Relaxed structures: Ga4Al3NP6

In Ga4Al3NP6, every Ga atom was replaced by B or In. Each began in the structure of Ga4Al3NP6, and the atoms and the lattice relaxed within its symmetry.

Ga4Al3NP6 (R3m), relaxed in r2SCAN+rVV10:
{"group": "R3m", "cell": {"a": 3.754, "c": 64.66}, "sites": [["Al", "3a", 0, 0, 0.1461], ["Al", "3a", 0, 0, 0.862], ["Al", "3a", 0, 0, 0.9983], ["Ga", "3a", 0, 0, 0.2823], ["Ga", "3a", 0, 0, 0.43], ["Ga", "3a", 0, 0, 0.5662], ["Ga", "3a", 0, 0, 0.7143], ["N", "3a", 0, 0, 0.5359], ["P", "3a", 0, 0, 0.1095], ["P", "3a", 0, 0, 0.246], ["P", "3a", 0, 0, 0.3937], ["P", "3a", 0, 0, 0.678], ["P", "3a", 0, 0, 0.8257], ["P", "3a", 0, 0, 0.9618]]}

Ga4Al3NP6 (R3m), relaxed in HISS:
{"group": "R3m", "cell": {"a": 3.745, "c": 64.573}, "sites": [["Al", "3a", 0, 0, 0.1461], ["Al", "3a", 0, 0, 0.862], ["Al", "3a", 0, 0, 0.9983], ["Ga", "3a", 0, 0, 0.2823], ["Ga", "3a", 0, 0, 0.43], ["Ga", "3a", 0, 0, 0.5662], ["Ga", "3a", 0, 0, 0.7143], ["N", "3a", 0, 0, 0.536], ["P", "3a", 0, 0, 0.1096], ["P", "3a", 0, 0, 0.246], ["P", "3a", 0, 0, 0.3937], ["P", "3a", 0, 0, 0.6779], ["P", "3a", 0, 0, 0.8257], ["P", "3a", 0, 0, 0.9618]]}

B4Al3NP6 (R3m), relaxed in r2SCAN:
{"group": "R3m", "cell": {"a": 3.363, "c": 59.661}, "sites": [["Al", "3a", 0, 0, 0.0024], ["Al", "3a", 0, 0, 0.1335], ["Al", "3a", 0, 0, 0.8574], ["B", "3a", 0, 0, 0.2846], ["B", "3a", 0, 0, 0.4311], ["B", "3a", 0, 0, 0.5745], ["B", "3a", 0, 0, 0.7195], ["N", "3a", 0, 0, 0.4576], ["P", "3a", 0, 0, 0.0422], ["P", "3a", 0, 0, 0.1726], ["P", "3a", 0, 0, 0.3177], ["P", "3a", 0, 0, 0.6075], ["P", "3a", 0, 0, 0.7524], ["P", "3a", 0, 0, 0.8972]]}

B4Al3NP6 (R3m), relaxed in PBEsol:
{"group": "R3m", "cell": {"a": 3.328, "c": 59.911}, "sites": [["Al", "3a", 0, 0, 0.1421], ["Al", "3a", 0, 0, 0.867], ["Al", "3a", 0, 0, 0.9971], ["B", "3a", 0, 0, 0.2803], ["B", "3a", 0, 0, 0.4253], ["B", "3a", 0, 0, 0.5692], ["B", "3a", 0, 0, 0.7155], ["N", "3a", 0, 0, 0.5428], ["P", "3a", 0, 0, 0.1024], ["P", "3a", 0, 0, 0.2476], ["P", "3a", 0, 0, 0.3925], ["P", "3a", 0, 0, 0.6828], ["P", "3a", 0, 0, 0.8279], ["P", "3a", 0, 0, 0.9574]]}

B4Al3NP6 (R3m), relaxed in HSE06:
{"group": "R3m", "cell": {"a": 3.352, "c": 59.589}, "sites": [["Al", "3a", 0, 0, 0.1426], ["Al", "3a", 0, 0, 0.8666], ["Al", "3a", 0, 0, 0.9976], ["B", "3a", 0, 0, 0.2805], ["B", "3a", 0, 0, 0.4254], ["B", "3a", 0, 0, 0.5689], ["B", "3a", 0, 0, 0.7155], ["N", "3a", 0, 0, 0.5426], ["P", "3a", 0, 0, 0.1027], ["P", "3a", 0, 0, 0.2476], ["P", "3a", 0, 0, 0.3925], ["P", "3a", 0, 0, 0.6824], ["P", "3a", 0, 0, 0.8275], ["P", "3a", 0, 0, 0.9577]]}

B4Al3NP6 (R3m), relaxed in HISS:
{"group": "R3m", "cell": {"a": 3.341, "c": 59.38}, "sites": [["Al", "3a", 0, 0, 0.0024], ["Al", "3a", 0, 0, 0.1334], ["Al", "3a", 0, 0, 0.8574], ["B", "3a", 0, 0, 0.2846], ["B", "3a", 0, 0, 0.4311], ["B", "3a", 0, 0, 0.5746], ["B", "3a", 0, 0, 0.7195], ["N", "3a", 0, 0, 0.4574], ["P", "3a", 0, 0, 0.0423], ["P", "3a", 0, 0, 0.1726], ["P", "3a", 0, 0, 0.3176], ["P", "3a", 0, 0, 0.6075], ["P", "3a", 0, 0, 0.7524], ["P", "3a", 0, 0, 0.8973]]}

In4Al3NP6 (R3m), unstable to distortion according to a learned potential, relaxed in r2SCAN:
{"group": "R3m", "cell": {"a": 3.949, "c": 68.306}, "sites": [["Al", "3a", 0, 0, 0.0014], ["Al", "3a", 0, 0, 0.1405], ["Al", "3a", 0, 0, 0.8525], ["In", "3a", 0, 0, 0.2864], ["In", "3a", 0, 0, 0.4355], ["In", "3a", 0, 0, 0.5682], ["In", "3a", 0, 0, 0.7171], ["N", "3a", 0, 0, 0.4675], ["P", "3a", 0, 0, 0.0358], ["P", "3a", 0, 0, 0.175], ["P", "3a", 0, 0, 0.3238], ["P", "3a", 0, 0, 0.6052], ["P", "3a", 0, 0, 0.7541], ["P", "3a", 0, 0, 0.8869]]}

In4Al3NP6 (R3m), unstable to distortion according to a learned potential, relaxed in PBEsol:
{"group": "R3m", "cell": {"a": 3.934, "c": 68.111}, "sites": [["Al", "3a", 0, 0, 0.0014], ["Al", "3a", 0, 0, 0.1403], ["Al", "3a", 0, 0, 0.8524], ["In", "3a", 0, 0, 0.2865], ["In", "3a", 0, 0, 0.4356], ["In", "3a", 0, 0, 0.5682], ["In", "3a", 0, 0, 0.7172], ["N", "3a", 0, 0, 0.4676], ["P", "3a", 0, 0, 0.0359], ["P", "3a", 0, 0, 0.1749], ["P", "3a", 0, 0, 0.3237], ["P", "3a", 0, 0, 0.6052], ["P", "3a", 0, 0, 0.7541], ["P", "3a", 0, 0, 0.887]]}

In4Al3NP6 (R3m), unstable to distortion according to a learned potential, relaxed in r2SCAN+rVV10:
{"group": "R3m", "cell": {"a": 3.937, "c": 68.149}, "sites": [["Al", "3a", 0, 0, 0.0014], ["Al", "3a", 0, 0, 0.1405], ["Al", "3a", 0, 0, 0.8525], ["In", "3a", 0, 0, 0.2865], ["In", "3a", 0, 0, 0.4355], ["In", "3a", 0, 0, 0.5682], ["In", "3a", 0, 0, 0.7171], ["N", "3a", 0, 0, 0.4675], ["P", "3a", 0, 0, 0.0358], ["P", "3a", 0, 0, 0.1749], ["P", "3a", 0, 0, 0.3238], ["P", "3a", 0, 0, 0.6052], ["P", "3a", 0, 0, 0.7541], ["P", "3a", 0, 0, 0.8869]]}

In4Al3NP6 (R3m), unstable to distortion according to a learned potential, relaxed in HSE06:
{"group": "R3m", "cell": {"a": 3.945, "c": 68.215}, "sites": [["Al", "3a", 0, 0, 0.1475], ["Al", "3a", 0, 0, 0.8595], ["Al", "3a", 0, 0, 0.9985], ["In", "3a", 0, 0, 0.2829], ["In", "3a", 0, 0, 0.4318], ["In", "3a", 0, 0, 0.5646], ["In", "3a", 0, 0, 0.7136], ["N", "3a", 0, 0, 0.5326], ["P", "3a", 0, 0, 0.113], ["P", "3a", 0, 0, 0.2458], ["P", "3a", 0, 0, 0.3948], ["P", "3a", 0, 0, 0.6762], ["P", "3a", 0, 0, 0.8251], ["P", "3a", 0, 0, 0.9641]]}

In4Al3NP6 (R3m), unstable to distortion according to a learned potential, relaxed in HISS:
{"group": "R3m", "cell": {"a": 3.925, "c": 67.881}, "sites": [["Al", "3a", 0, 0, 0.1474], ["Al", "3a", 0, 0, 0.8595], ["Al", "3a", 0, 0, 0.9985], ["In", "3a", 0, 0, 0.2829], ["In", "3a", 0, 0, 0.4318], ["In", "3a", 0, 0, 0.5647], ["In", "3a", 0, 0, 0.7136], ["N", "3a", 0, 0, 0.5329], ["P", "3a", 0, 0, 0.1129], ["P", "3a", 0, 0, 0.2459], ["P", "3a", 0, 0, 0.3947], ["P", "3a", 0, 0, 0.6763], ["P", "3a", 0, 0, 0.8251], ["P", "3a", 0, 0, 0.964]]}

In4Al3NP6 (R3m), held on the lattice of Ga4Al3NP6, relaxed in r2SCAN:
{"group": "R3m", "cell": {"a": 3.763, "c": 64.787}, "sites": [["Al", "3a", 0, 0, 0.001], ["Al", "3a", 0, 0, 0.1402], ["Al", "3a", 0, 0, 0.8518], ["In", "3a", 0, 0, 0.2867], ["In", "3a", 0, 0, 0.4361], ["In", "3a", 0, 0, 0.5681], ["In", "3a", 0, 0, 0.7173], ["N", "3a", 0, 0, 0.4687], ["P", "3a", 0, 0, 0.0356], ["P", "3a", 0, 0, 0.1749], ["P", "3a", 0, 0, 0.324], ["P", "3a", 0, 0, 0.605], ["P", "3a", 0, 0, 0.7542], ["P", "3a", 0, 0, 0.8864]]}

In4Al3NP6 (R3m), held on the lattice of Ga4Al3NP6, relaxed in PBEsol:
{"group": "R3m", "cell": {"a": 3.755, "c": 64.7}, "sites": [["Al", "3a", 0, 0, 0.1483], ["Al", "3a", 0, 0, 0.86], ["Al", "3a", 0, 0, 0.9989], ["In", "3a", 0, 0, 0.2826], ["In", "3a", 0, 0, 0.4319], ["In", "3a", 0, 0, 0.5637], ["In", "3a", 0, 0, 0.7133], ["N", "3a", 0, 0, 0.5311], ["P", "3a", 0, 0, 0.1137], ["P", "3a", 0, 0, 0.2457], ["P", "3a", 0, 0, 0.3951], ["P", "3a", 0, 0, 0.676], ["P", "3a", 0, 0, 0.8252], ["P", "3a", 0, 0, 0.9644]]}

In4Al3NP6 (R3m), held on the lattice of Ga4Al3NP6, relaxed in HSE06:
{"group": "R3m", "cell": {"a": 3.766, "c": 64.881}, "sites": [["Al", "3a", 0, 0, 0.1481], ["Al", "3a", 0, 0, 0.8598], ["Al", "3a", 0, 0, 0.9989], ["In", "3a", 0, 0, 0.2827], ["In", "3a", 0, 0, 0.4319], ["In", "3a", 0, 0, 0.5639], ["In", "3a", 0, 0, 0.7133], ["N", "3a", 0, 0, 0.5314], ["P", "3a", 0, 0, 0.1136], ["P", "3a", 0, 0, 0.2458], ["P", "3a", 0, 0, 0.395], ["P", "3a", 0, 0, 0.676], ["P", "3a", 0, 0, 0.8252], ["P", "3a", 0, 0, 0.9644]]}

In4Al3NP6 (R3m), held on the lattice of Ga4Al3NP6, relaxed in HISS:
{"group": "R3m", "cell": {"a": 3.745, "c": 64.571}, "sites": [["Al", "3a", 0, 0, 0.148], ["Al", "3a", 0, 0, 0.8597], ["Al", "3a", 0, 0, 0.9989], ["In", "3a", 0, 0, 0.2827], ["In", "3a", 0, 0, 0.4318], ["In", "3a", 0, 0, 0.5641], ["In", "3a", 0, 0, 0.7133], ["N", "3a", 0, 0, 0.5317], ["P", "3a", 0, 0, 0.1134], ["P", "3a", 0, 0, 0.2459], ["P", "3a", 0, 0, 0.3949], ["P", "3a", 0, 0, 0.6761], ["P", "3a", 0, 0, 0.8251], ["P", "3a", 0, 0, 0.9643]]}
